Relaxed structures: Pt7Cu4

Films of Pt7Cu4 with (010) faces were cut to different thicknesses. Each has the bulk's composition, and bare surfaces. Indices refer to the conventional cell of the ordered crystal (P-1). On the cubic axes of the simpler crystal in which Cu and Pt aren't told apart, (010) is of the type {421}. The in-plane lattice was held at the bulk's, and all atoms relaxed.

The (010) surface of Pt7Cu4 (P-1), 4.6 Å film, relaxed in r2SCAN:
11
Lattice="7.1658 0.0047 0 0.0014 4.6735 0 0 0 17.1874" pbc="T T F"
Cu 6.111 4.456 6.788
Pt 3.65 3.806 7.179
Pt 1.112 3.097 7.397
Pt 5.64 2.115 7.539
Cu 3.097 1.464 7.999
Pt 0.531 0.769 8.594
Cu 5.131 0.079 9.189
Pt 2.589 4.102 9.649
Pt 7.117 3.12 9.79
Pt 4.58 2.411 10.009
Cu 2.119 1.76 10.399

The (010) surface of Pt7Cu4 (P-1), 4.6 Å film, relaxed in PBEsol:
11
Lattice="7.1241 -0.0005 0 -0.002 4.6486 0 0 0 17.1874" pbc="T T F"
Cu 6.083 4.431 6.792
Pt 3.635 3.782 7.2
Pt 1.111 3.081 7.404
Pt 5.615 2.103 7.54
Cu 3.07 1.452 8.005
Pt 0.528 0.765 8.594
Cu 5.109 0.077 9.182
Pt 2.562 4.075 9.647
Pt 7.066 3.097 9.783
Pt 4.542 2.396 9.988
Cu 2.094 1.746 10.395

The (010) surface of Pt7Cu4 (P-1), 9.2 Å film, relaxed in r2SCAN:
22
Lattice="7.1658 0.0047 0 0.0014 4.6735 0 0 0 21.7867" pbc="T T F"
Cu 6.068 4.543 6.775
Pt 3.601 3.814 7.043
Pt 1.048 3.101 7.36
Pt 5.618 2.214 7.663
Cu 3.104 1.496 8.091
Pt 0.567 0.783 8.521
Cu 5.121 4.668 9.068
Pt 2.589 3.915 9.464
Pt 7.164 3.101 9.846
Pt 4.618 2.289 10.252
Cu 2.069 1.554 10.695
Cu 6.691 0.759 11.092
Pt 4.141 0.024 11.535
Pt 1.597 3.885 11.941
Pt 6.172 3.072 12.322
Cu 3.64 2.318 12.718
Pt 1.026 1.525 13.265
Cu 5.655 0.817 13.695
Pt 3.141 0.099 14.124
Pt 0.547 3.88 14.427
Pt 5.16 3.172 14.743
Cu 2.693 2.443 15.012

The (010) surface of Pt7Cu4 (P-1), 9.2 Å film, relaxed in PBEsol:
22
Lattice="7.1241 -0.0005 0 -0.002 4.6486 0 0 0 21.7867" pbc="T T F"
Cu 6.044 4.519 6.79
Pt 3.588 3.803 7.066
Pt 1.053 3.088 7.373
Pt 5.59 2.204 7.683
Cu 3.085 1.493 8.114
Pt 0.569 0.781 8.539
Cu 5.097 4.642 9.077
Pt 2.572 3.888 9.474
Pt -0.002 3.083 9.846
Pt 4.59 2.276 10.254
Cu 2.053 1.542 10.696
Cu 6.654 0.752 11.091
Pt 4.117 0.018 11.533
Pt 1.582 3.86 11.941
Pt 6.132 3.055 12.313
Cu 3.608 2.3 12.71
Pt 1.014 1.513 13.248
Cu 5.622 0.801 13.673
Pt 3.116 0.09 14.104
Pt 0.528 3.855 14.414
Pt 5.117 3.14 14.721
Cu 2.661 2.423 14.997

The (010) surface of Pt7Cu4 (P-1), 13.8 Å film, relaxed in r2SCAN:
33
Lattice="7.1658 0.0047 0 0.0014 4.6735 0 0 0 26.386" pbc="T T F"
Cu 6.088 4.536 6.759
Pt 3.632 3.799 7.025
Pt 1.071 3.098 7.34
Pt 5.644 2.205 7.653
Cu 3.127 1.485 8.075
Pt 0.587 0.781 8.505
Cu 5.133 4.662 9.056
Pt 2.607 3.908 9.441
Pt 0.007 3.1 9.836
Pt 4.628 2.283 10.252
Cu 2.082 1.552 10.672
Cu 6.684 0.762 11.076
Pt 4.129 0.015 11.539
Pt 1.581 3.881 11.927
Pt 6.166 3.085 12.338
Cu 3.63 2.318 12.775
Pt 1.062 1.539 13.193
Cu 5.661 0.764 13.611
Pt 3.126 4.67 14.048
Pt 0.545 3.87 14.459
Pt 5.162 3.067 14.847
Cu 2.606 2.32 15.31
Cu 0.043 1.526 15.714
Pt 4.662 0.799 16.134
Pt 2.119 4.651 16.55
Pt 6.684 3.847 16.945
Cu 4.159 3.094 17.33
Pt 1.538 2.296 17.881
Cu 6.164 1.597 18.311
Pt 3.646 0.877 18.732
Pt 1.055 4.652 19.046
Pt 5.66 3.957 19.361
Cu 3.204 3.22 19.627

The (010) surface of Pt7Cu4 (P-1), 13.8 Å film, relaxed in PBEsol:
33
Lattice="7.1241 -0.0005 0 -0.002 4.6486 0 0 0 26.386" pbc="T T F"
Cu 6.061 4.52 6.789
Pt 3.614 3.793 7.058
Pt 1.072 3.092 7.368
Pt 5.611 2.204 7.688
Cu 3.104 1.488 8.109
Pt 0.585 0.785 8.537
Cu 5.106 4.642 9.076
Pt 2.588 3.887 9.463
Pt 0.004 3.089 9.851
Pt 4.598 2.277 10.267
Cu 2.066 1.544 10.684
Cu 6.648 0.758 11.089
Pt 4.107 0.014 11.544
Pt 1.567 3.859 11.934
Pt 6.126 3.068 12.345
Cu 3.603 2.302 12.778
Pt 1.055 1.53 13.193
Cu 5.631 0.756 13.608
Pt 3.106 4.64 14.041
Pt 0.541 3.849 14.452
Pt 5.128 3.045 14.842
Cu 2.586 2.3 15.297
Cu 0.044 1.515 15.702
Pt 4.637 0.782 16.119
Pt 2.104 4.619 16.534
Pt 6.644 3.82 16.923
Cu 4.126 3.065 17.31
Pt 1.525 2.275 17.849
Cu 6.13 1.571 18.277
Pt 3.623 0.855 18.698
Pt 1.036 4.616 19.018
Pt 5.618 3.914 19.328
Cu 3.171 3.188 19.597
